Relaxed structures: ZnSnO3

A uniaxial stress strained ZnSnO3 along [11-20]. Positive strain is tensile. The atoms and the rest of the lattice relaxed, so that the only stress is the imposed one.

ZnSnO3 (R3c), -2% uniaxial strain along [11-20], relaxed in PBEsol (VASP):
{"group": "Cc", "cell": {"a": 9.225, "b": 5.181, "c": 5.62, "beta": 123.14}, "sites": [["O", "4a", 0.0005, 0.1063, 0.2103], ["O", "4a", 0.1579, 0.4461, 0.71], ["O", "4a", 0.3031, 0.0926, 0.2126], ["Sn", "4a", 0.2528, 0.2508, 0.5058], ["Zn", "4a", 0.0344, 0.2519, 0.8571]]}

ZnSnO3 (R3c), -1% uniaxial strain along [11-20], relaxed in PBEsol (VASP):
{"group": "Cc", "cell": {"a": 9.19, "b": 5.234, "c": 5.602, "beta": 123.15}, "sites": [["O", "4a", 0.0004, 0.1059, 0.2111], ["O", "4a", 0.1582, 0.447, 0.7107], ["O", "4a", 0.3029, 0.0922, 0.2121], ["Sn", "4a", 0.2525, 0.2504, 0.5063], ["Zn", "4a", 0.0346, 0.251, 0.8556]]}

ZnSnO3 (R3c), +1% uniaxial strain along [11-20], relaxed in PBEsol (VASP):
{"group": "Cc", "cell": {"a": 9.125, "b": 5.339, "c": 5.565, "beta": 123.13}, "sites": [["O", "4a", 0.0002, 0.1056, 0.212], ["O", "4a", 0.1588, 0.448, 0.7125], ["O", "4a", 0.3026, 0.0916, 0.211], ["Sn", "4a", 0.252, 0.2496, 0.5073], ["Zn", "4a", 0.0349, 0.249, 0.8531]]}

ZnSnO3 (R3c), +2% uniaxial strain along [11-20], relaxed in PBEsol (VASP):
{"group": "Cc", "cell": {"a": 9.095, "b": 5.392, "c": 5.548, "beta": 123.12}, "sites": [["O", "4a", 0.0002, 0.1056, 0.2124], ["O", "4a", 0.1592, 0.4481, 0.7134], ["O", "4a", 0.3024, 0.0914, 0.2103], ["Sn", "4a", 0.2518, 0.2493, 0.5077], ["Zn", "4a", 0.0351, 0.248, 0.8519]]}

ZnSnO3 (R3c), +2% uniaxial strain along [11-20], other dimensions held, relaxed in PBEsol (VASP):
{"group": "Cc", "cell": {"a": 9.156, "b": 5.392, "c": 5.583, "beta": 123.14}, "sites": [["O", "4a", 0.0001, 0.106, 0.2125], ["O", "4a", 0.1594, 0.4476, 0.7135], ["O", "4a", 0.3025, 0.0911, 0.2111], ["Sn", "4a", 0.2517, 0.2495, 0.5069], ["Zn", "4a", 0.0347, 0.2484, 0.8517]]}
